Crystal record: Lu5BiTe4 (Immm)

Lu5BiTe4 was modelled from Sc5BiSe4 (Immm) by replacing Sc by Lu, then replacing Se by Te.

How was it computed?
r2SCAN: meta-GGA DFT (our DFT code), gave the structure
PBEsol: plane-wave DFT (our DFT code), relaxed for itself
PET-OMAD-S: machine-learned potential, relaxed for itself

Computing times, on virtual CPUs of a shared AMD EPYC server
Method | k-points | One run
r2SCAN (our DFT code) | 8×8×8 | 1.8 min on 2 CPUs
r2SCAN (VASP) | 8×8×8 | not given
PBEsol (our DFT code) | 8×8×8 | 1.8 min on 2 CPUs
HLE17 (VASP) | 8×8×8 | not given
r2SCAN+SOC (our DFT code) | 8×8×8 | 4.2 min on 16 CPUs
HSE06 (our DFT code) | 8×8×8 | 89 s on 16 CPUs
PET-OMAD-S | n/a | under 1 s on 1 CPU
One run is the wall time to compute the 10-atom cell from scratch, at fixed geometry with those k-points, plus any analysis of its bands, orbitals and charges, which differs between methods.

A machine-learned potential finds that this structure, once disturbed, distorts and gains at least 10 meV per atom. The density of states is a broadened average over interpolated bands, and can be 20% or more from the value at the Fermi level itself.

Where are the atoms?
data_Lu5BiTe4
_symmetry_space_group_name_H-M 'Immm'
_symmetry_Int_Tables_number 71
_cell_length_a 4.304
_cell_length_b 6.051
_cell_length_c 21.325
_cell_angle_alpha 90
_cell_angle_beta 90
_cell_angle_gamma 90
loop_
_atom_site_label
_atom_site_fract_x
_atom_site_fract_y
_atom_site_fract_z
Lu1 0 0.5 0
Lu2 0.5 0 0.101
Lu3 0 0.5 0.2002
Te1 0 0 0.2008
Te2 0 0 0.3994
Bi1 0 0 0

What is known of its stability?
At 0 K, PBEsol finds a vibration that is very soft or unstable.

What does the calculation predict?
Property | Method and value
Formation energy (eV/atom) | r2SCAN gives −1.194, PBEsol gives −1.050, PET-OMAD-S gives −0.965
Volume per atom (Å³) | r2SCAN gives 27.77, PBEsol gives 26.84, PET-OMAD-S gives 27.55
Density of states at E_F (states/eV per atom) | r2SCAN gives 0.47, PBEsol gives 0.48
Highest phonon at Γ (cm⁻¹) | PBEsol gives 150, PET-OMAD-S gives 135

It has no band gap in r2SCAN, and the states at the Fermi level are mainly Lu d. It has none in HSE06 either.